Relaxed structures: Hf2TaNi

Films of Hf2TaNi with (110) faces were cut to different thicknesses. Each has the bulk's composition, and bare surfaces. The in-plane lattice was held at the bulk's, and all atoms relaxed.

Hf2TaNi (P4/mmm), relaxed in PBEsol:
{"group": "P4/mmm", "cell": {"a": 3.106, "c": 7.249}, "sites": [["Hf", "2g", 0, 0, 0.2754], ["Ni", "1d", 0.5, 0.5, 0.5], ["Ta", "1c", 0.5, 0.5, 0]]}

Hf2TaNi (P4/mmm), relaxed in r2SCAN+rVV10:
{"group": "P4/mmm", "cell": {"a": 3.076, "c": 7.485}, "sites": [["Hf", "2g", 0, 0, 0.2793], ["Ni", "1d", 0.5, 0.5, 0.5], ["Ta", "1c", 0.5, 0.5, 0]]}

The (110) surface of Hf2TaNi (P4/mmm), 6.6 Å film, relaxed in r2SCAN:
12
Lattice="7.5185 0 0 0 4.3658 0 0 0 17.3932" pbc="T T F"
Hf 2.104 2.183 6.47
Hf 5.415 2.183 6.47
Ni 3.759 0 6.683
Ta 0 0 6.879
Hf 2.179 0 8.697
Hf 5.339 0 8.697
Ta 0 2.183 8.697
Ni 3.759 2.183 8.697
Ta 0 0 10.514
Ni 3.759 0 10.711
Hf 2.104 2.183 10.923
Hf 5.415 2.183 10.923

The (110) surface of Hf2TaNi (P4/mmm), 6.6 Å film, relaxed in PBEsol:
12
Lattice="7.2491 0 0 0 4.3932 0 0 0 17.3932" pbc="T T F"
Hf 1.993 2.197 6.459
Hf 5.256 2.197 6.459
Ni 3.625 0 6.652
Ta 0 0 6.882
Hf 2.114 0 8.697
Hf 5.135 0 8.697
Ta 0 2.197 8.697
Ni 3.625 2.197 8.697
Ta 0 0 10.511
Ni 3.625 0 10.741
Hf 1.993 2.197 10.934
Hf 5.256 2.197 10.934

The (110) surface of Hf2TaNi (P4/mmm), 6.6 Å film, relaxed in r2SCAN+rVV10:
12
Lattice="7.4838 0 0 0 4.351 0 0 0 17.3932" pbc="T T F"
Hf 2.09 2.176 6.468
Hf 5.394 2.176 6.468
Ni 3.742 0 6.685
Ta 0 0 6.877
Hf 2.17 0 8.697
Hf 5.314 0 8.697
Ta 0 2.176 8.697
Ni 3.742 2.176 8.697
Ta 0 0 10.516
Ni 3.742 0 10.708
Hf 2.09 2.176 10.926
Hf 5.394 2.176 10.926

The (110) surface of Hf2TaNi (P4/mmm), 8.8 Å film, relaxed in r2SCAN:
16
Lattice="7.5185 0 0 0 4.3658 0 0 0 19.5898" pbc="T T F"
Hf 2.047 2.183 6.447
Hf 5.471 2.183 6.447
Ni 3.759 0 6.649
Ta 0 0 6.913
Ni 3.759 2.183 8.305
Hf 2.198 0 8.703
Hf 5.321 0 8.703
Ta 0 2.183 8.769
Ta 0 0 10.821
Hf 2.198 2.183 10.887
Hf 5.321 2.183 10.887
Ni 3.759 0 11.285
Ta 0 2.183 12.677
Ni 3.759 2.183 12.94
Hf 2.047 0 13.143
Hf 5.471 0 13.143

The (110) surface of Hf2TaNi (P4/mmm), 8.8 Å film, relaxed in PBEsol:
16
Lattice="7.2491 0 0 0 4.3932 0 0 0 19.5898" pbc="T T F"
Hf 1.935 2.197 6.426
Hf 5.314 2.197 6.426
Ni 3.625 0 6.652
Ta 0 0 6.896
Ni 3.625 2.197 8.331
Hf 2.103 0 8.718
Hf 5.146 0 8.718
Ta 0 2.197 8.737
Ta 0 0 10.853
Hf 2.103 2.197 10.872
Hf 5.146 2.197 10.872
Ni 3.625 0 11.258
Ta 0 2.197 12.694
Ni 3.625 2.197 12.937
Hf 1.935 0 13.164
Hf 5.314 0 13.164

The (110) surface of Hf2TaNi (P4/mmm), 8.8 Å film, relaxed in r2SCAN+rVV10:
16
Lattice="7.4838 0 0 0 4.351 0 0 0 19.5898" pbc="T T F"
Hf 2.039 2.176 6.449
Hf 5.445 2.176 6.449
Ni 3.742 0 6.653
Ta 0 0 6.914
Ni 3.742 2.176 8.317
Hf 2.188 0 8.708
Hf 5.296 0 8.708
Ta 0 2.176 8.77
Ta 0 0 10.82
Hf 2.188 2.176 10.882
Hf 5.296 2.176 10.882
Ni 3.742 0 11.272
Ta 0 2.176 12.676
Ni 3.742 2.176 12.936
Hf 2.039 0 13.141
Hf 5.445 0 13.141

The (110) surface of Hf2TaNi (P4/mmm), 11.0 Å film, relaxed in r2SCAN:
20
Lattice="7.5185 0 0 0 4.3658 0 0 0 21.7864" pbc="T T F"
Hf 2.1 2.183 6.474
Hf 5.418 2.183 6.474
Ni 3.759 0 6.699
Ta 0 0 6.859
Ni 3.759 2.183 8.484
Hf 2.142 0 8.723
Hf 5.376 0 8.723
Ta 0 2.183 8.696
Ta 0 0 10.893
Ni 3.759 0 10.893
Hf 2.082 2.183 10.893
Hf 5.436 2.183 10.893
Hf 2.142 0 13.063
Hf 5.376 0 13.063
Ta 0 2.183 13.09
Ni 3.759 2.183 13.302
Ta 0 0 14.927
Ni 3.759 0 15.088
Hf 2.1 2.183 15.312
Hf 5.418 2.183 15.312

The (110) surface of Hf2TaNi (P4/mmm), 11.0 Å film, relaxed in PBEsol:
20
Lattice="7.2491 0 0 0 4.3932 0 0 0 21.7864" pbc="T T F"
Hf 1.997 2.197 6.45
Hf 5.252 2.197 6.45
Ni 3.625 0 6.686
Ta 0 0 6.848
Ni 3.625 2.197 8.489
Hf 2.059 0 8.727
Hf 5.19 0 8.727
Ta 0 2.197 8.659
Ta 0 0 10.893
Ni 3.625 0 10.893
Hf 1.989 2.197 10.893
Hf 5.26 2.197 10.893
Hf 2.059 0 13.06
Hf 5.19 0 13.06
Ta 0 2.197 13.127
Ni 3.625 2.197 13.298
Ta 0 0 14.939
Ni 3.625 0 15.1
Hf 1.997 2.197 15.337
Hf 5.252 2.197 15.337

The (110) surface of Hf2TaNi (P4/mmm), 11.0 Å film, relaxed in r2SCAN+rVV10:
20
Lattice="7.4838 0 0 0 4.351 0 0 0 21.7864" pbc="T T F"
Hf 2.088 2.176 6.48
Hf 5.396 2.176 6.48
Ni 3.742 0 6.71
Ta 0 0 6.865
Ni 3.742 2.176 8.499
Hf 2.133 0 8.73
Hf 5.351 0 8.73
Ta 0 2.176 8.704
Ta 0 0 10.893
Ni 3.742 0 10.893
Hf 2.076 2.176 10.893
Hf 5.408 2.176 10.893
Hf 2.133 0 13.056
Hf 5.351 0 13.056
Ta 0 2.176 13.083
Ni 3.742 2.176 13.288
Ta 0 0 14.922
Ni 3.742 0 15.077
Hf 2.088 2.176 15.307
Hf 5.396 2.176 15.307

The (110) surface of Hf2TaNi (P4/mmm), 13.2 Å film, relaxed in r2SCAN:
24
Lattice="7.5185 0 0 0 4.3658 0 0 0 23.983" pbc="T T F"
Hf 2.085 2.183 6.469
Hf 5.434 2.183 6.469
Ni 3.759 0 6.691
Ta 0 0 6.887
Ni 3.759 2.183 8.43
Hf 2.17 0 8.726
Hf 5.349 0 8.726
Ta 0 2.183 8.703
Ta 0 0 10.818
Hf 2.075 2.183 10.904
Hf 5.443 2.183 10.904
Ni 3.759 0 10.972
Ni 3.759 2.183 13.011
Hf 2.075 0 13.079
Hf 5.443 0 13.079
Ta 0 2.183 13.165
Ta 0 0 15.28
Hf 2.17 2.183 15.257
Hf 5.349 2.183 15.257
Ni 3.759 0 15.553
Ta 0 2.183 17.096
Ni 3.759 2.183 17.292
Hf 2.085 0 17.514
Hf 5.434 0 17.514

The (110) surface of Hf2TaNi (P4/mmm), 13.2 Å film, relaxed in PBEsol:
24
Lattice="7.2491 0 0 0 4.3932 0 0 0 23.983" pbc="T T F"
Hf 1.976 2.197 6.434
Hf 5.273 2.197 6.434
Ni 3.625 0 6.668
Ta 0 0 6.867
Ni 3.625 2.197 8.409
Hf 2.09 0 8.72
Hf 5.159 0 8.72
Ta 0 2.197 8.662
Ta 0 0 10.809
Hf 1.979 2.197 10.894
Hf 5.27 2.197 10.894
Ni 3.625 0 10.974
Ni 3.625 2.197 13.009
Hf 1.979 0 13.089
Hf 5.27 0 13.089
Ta 0 2.197 13.174
Ta 0 0 15.321
Hf 2.09 2.197 15.262
Hf 5.159 2.197 15.262
Ni 3.625 0 15.574
Ta 0 2.197 17.116
Ni 3.625 2.197 17.315
Hf 1.976 0 17.549
Hf 5.273 0 17.549

The (110) surface of Hf2TaNi (P4/mmm), 13.2 Å film, relaxed in r2SCAN+rVV10:
24
Lattice="7.4838 0 0 0 4.351 0 0 0 23.983" pbc="T T F"
Hf 2.074 2.176 6.48
Hf 5.41 2.176 6.48
Ni 3.742 0 6.706
Ta 0 0 6.895
Ni 3.742 2.176 8.452
Hf 2.159 0 8.738
Hf 5.325 0 8.738
Ta 0 2.176 8.715
Ta 0 0 10.83
Hf 2.069 2.176 10.906
Hf 5.415 2.176 10.906
Ni 3.742 0 10.972
Ni 3.742 2.176 13.011
Hf 2.069 0 13.077
Hf 5.415 0 13.077
Ta 0 2.176 13.153
Hf 2.159 2.176 15.245
Hf 5.325 2.176 15.245
Ta 0 0 15.268
Ni 3.742 0 15.531
Ta 0 2.176 17.088
Ni 3.742 2.176 17.277
Hf 2.074 0 17.503
Hf 5.41 0 17.503
